Relaxed structures: InBiO4

In InBiO4, one O atom in 16 (next to 2 Bi and 1 In) was replaced by N, S or Cl. All runs used one cell of 24 atoms, in which the atoms and the lattice relaxed.

InBiO4 (Cmmm), relaxed in r2SCAN:
{"group": "Cmmm", "cell": {"a": 6.797, "b": 7.051, "c": 3.348}, "sites": [["Bi", "2a", 0, 0, 0], ["In", "2c", 0, 0.5, 0.5], ["O", "4g", 0.1969, 0.5, 0], ["O", "4j", 0, 0.1908, 0.5]]}

InBiO4 (Cmmm), relaxed in HSE06:
{"group": "Cmmm", "cell": {"a": 6.765, "b": 7.058, "c": 3.312}, "sites": [["Bi", "2a", 0, 0, 0], ["In", "2c", 0, 0.5, 0.5], ["O", "4g", 0.1986, 0.5, 0], ["O", "4j", 0, 0.1889, 0.5]]}

N substituting for O (next to 2 Bi and 1 In) in InBiO4 (Cmmm), 1 in 16, spin-polarized, relaxed in r2SCAN:
{"group": "Imm2", "cell": {"a": 6.816, "b": 13.4, "c": 7.104}, "sites": [["Bi", "4d", 0, 0.127, 0.9977], ["Bi", "4d", 0, 0.3753, 0.9994], ["In", "2a", 0, 0, 0.5112], ["In", "2b", 0, 0.5, 0.497], ["In", "4d", 0, 0.2503, 0.4976], ["N", "2a", 0, 0, 0.1986], ["O", "2a", 0, 0, 0.8096], ["O", "2b", 0, 0.5, 0.189], ["O", "2b", 0, 0.5, 0.8082], ["O", "4d", 0, 0.25, 0.8082], ["O", "4d", 0, 0.2517, 0.1893], ["O", "8e", 0.1961, 0.3752, 0.5005], ["O", "8e", 0.1975, 0.1256, 0.5]]}

N substituting for O (next to 2 Bi and 1 In) in InBiO4 (Cmmm), 1 in 16, spin-polarized, relaxed in PBEsol:
{"group": "Imm2", "cell": {"a": 6.828, "b": 13.425, "c": 7.11}, "sites": [["Bi", "4d", 0, 0.1267, 0.0009], ["Bi", "4d", 0, 0.3752, 0.0012], ["In", "2a", 0, 0, 0.4893], ["In", "2b", 0, 0.5, 0.503], ["In", "4d", 0, 0.2503, 0.502], ["N", "2a", 0, 0, 0.8009], ["O", "2a", 0, 0, 0.1907], ["O", "2b", 0, 0.5, 0.1923], ["O", "2b", 0, 0.5, 0.811], ["O", "4d", 0, 0.2495, 0.1918], ["O", "4d", 0, 0.2519, 0.8101], ["O", "8e", 0.1948, 0.3752, 0.4987], ["O", "8e", 0.1961, 0.1256, 0.5015]]}

S substituting for O (next to 2 Bi and 1 In) in InBiO4 (Cmmm), 1 in 16, relaxed in r2SCAN:
{"group": "Imm2", "cell": {"a": 6.798, "b": 13.502, "c": 7.345}, "sites": [["Bi", "4d", 0, 0.1348, 0.9832], ["Bi", "4d", 0, 0.3771, 0.004], ["In", "2a", 0, 0, 0.5467], ["In", "2b", 0, 0.5, 0.498], ["In", "4d", 0, 0.2494, 0.4885], ["O", "2a", 0, 0, 0.823], ["O", "2b", 0, 0.5, 0.188], ["O", "2b", 0, 0.5, 0.8119], ["O", "4d", 0, 0.2506, 0.1823], ["O", "4d", 0, 0.2576, 0.805], ["O", "8e", 0.1933, 0.3731, 0.4816], ["O", "8e", 0.196, 0.1262, 0.5164], ["S", "2a", 0, 0, 0.2147]]}

S substituting for O (next to 2 Bi and 1 In) in InBiO4 (Cmmm), 1 in 16, relaxed in PBEsol:
{"group": "Imm2", "cell": {"a": 6.802, "b": 13.521, "c": 7.353}, "sites": [["Bi", "4d", 0, 0.1349, 0.0152], ["Bi", "4d", 0, 0.3773, 0.9972], ["In", "2a", 0, 0, 0.4516], ["In", "2b", 0, 0.5, 0.5021], ["In", "4d", 0, 0.2496, 0.5114], ["O", "2a", 0, 0, 0.1757], ["O", "2b", 0, 0.5, 0.1895], ["O", "2b", 0, 0.5, 0.812], ["O", "4d", 0, 0.2515, 0.8173], ["O", "4d", 0, 0.2572, 0.1953], ["O", "8e", 0.1924, 0.3733, 0.5179], ["O", "8e", 0.1944, 0.126, 0.4852], ["S", "2a", 0, 0, 0.7838]]}

Cl substituting for O (next to 2 Bi and 1 In) in InBiO4 (Cmmm), 1 in 16, relaxed in r2SCAN:
{"group": "Imm2", "cell": {"a": 6.781, "b": 13.682, "c": 7.304}, "sites": [["Bi", "4d", 0, 0.141, 0.9671], ["Bi", "4d", 0, 0.379, 0.005], ["Cl", "2a", 0, 0, 0.2163], ["In", "2a", 0, 0, 0.5511], ["In", "2b", 0, 0.5, 0.4997], ["In", "4d", 0, 0.2496, 0.4861], ["O", "2a", 0, 0, 0.8321], ["O", "2b", 0, 0.5, 0.1916], ["O", "2b", 0, 0.5, 0.8117], ["O", "4d", 0, 0.25, 0.1794], ["O", "4d", 0, 0.2651, 0.7976], ["O", "8e", 0.1937, 0.1256, 0.5219], ["O", "8e", 0.1937, 0.3736, 0.4848]]}

Cl substituting for O (next to 2 Bi and 1 In) in InBiO4 (Cmmm), 1 in 16, relaxed in PBEsol:
{"group": "Imm2", "cell": {"a": 6.783, "b": 13.695, "c": 7.308}, "sites": [["Bi", "4d", 0, 0.1409, 0.9682], ["Bi", "4d", 0, 0.379, 0.0044], ["Cl", "2a", 0, 0, 0.2161], ["In", "2a", 0, 0, 0.5514], ["In", "2b", 0, 0.5, 0.4993], ["In", "4d", 0, 0.2495, 0.4862], ["O", "2a", 0, 0, 0.8326], ["O", "2b", 0, 0.5, 0.1915], ["O", "2b", 0, 0.5, 0.8107], ["O", "4d", 0, 0.2503, 0.1799], ["O", "4d", 0, 0.2647, 0.7973], ["O", "8e", 0.1925, 0.1255, 0.5215], ["O", "8e", 0.1927, 0.3737, 0.4851]]}

Cl substituting for O (next to 2 Bi and 1 In) in InBiO4 (Cmmm), 1 in 16, relaxed in HSE06:
{"group": "Imm2", "cell": {"a": 6.769, "b": 13.569, "c": 7.327}, "sites": [["Bi", "4d", 0, 0.141, 0.0308], ["Bi", "4d", 0, 0.3791, 0.996], ["Cl", "2a", 0, 0, 0.7833], ["In", "2a", 0, 0, 0.4477], ["In", "2b", 0, 0.5, 0.5014], ["In", "4d", 0, 0.2495, 0.5142], ["O", "2a", 0, 0, 0.167], ["O", "2b", 0, 0.5, 0.1859], ["O", "2b", 0, 0.5, 0.8113], ["O", "4d", 0, 0.2509, 0.8224], ["O", "4d", 0, 0.2648, 0.1994], ["O", "8e", 0.1951, 0.3735, 0.5145], ["O", "8e", 0.1954, 0.1254, 0.4799]]}
